Relaxed structures: TiS2

The amount of Ba in TiS2 was varied, by putting it in place of one Ti atom in cells of 27 and 12 atoms. In each cell the atoms and the lattice relaxed.

TiS2 (P-3m1), relaxed in optB86b-vdW (VASP):
{"group": "P-3m1", "cell": {"a": 3.384, "c": 5.682}, "sites": [["S", "2d", "1/3", "2/3", 0.7487], ["Ti", "1a", 0, 0, 0]]}

TiS2 (P-3m1), relaxed in r2SCAN+D3(BJ)+SOC (our DFT code):
{"group": "P-3m1", "cell": {"a": 3.404, "c": 5.697}, "sites": [["S", "2d", "1/3", "2/3", 0.7536], ["Ti", "1a", 0, 0, 0]]}

TiS2 (P-3m1), relaxed in optB88-vdW (CP2K):
{"group": "P-3m1", "cell": {"a": 3.416, "c": 5.735}, "sites": [["S", "2d", "1/3", "2/3", 0.7518], ["Ti", "1a", 0, 0, 0]]}
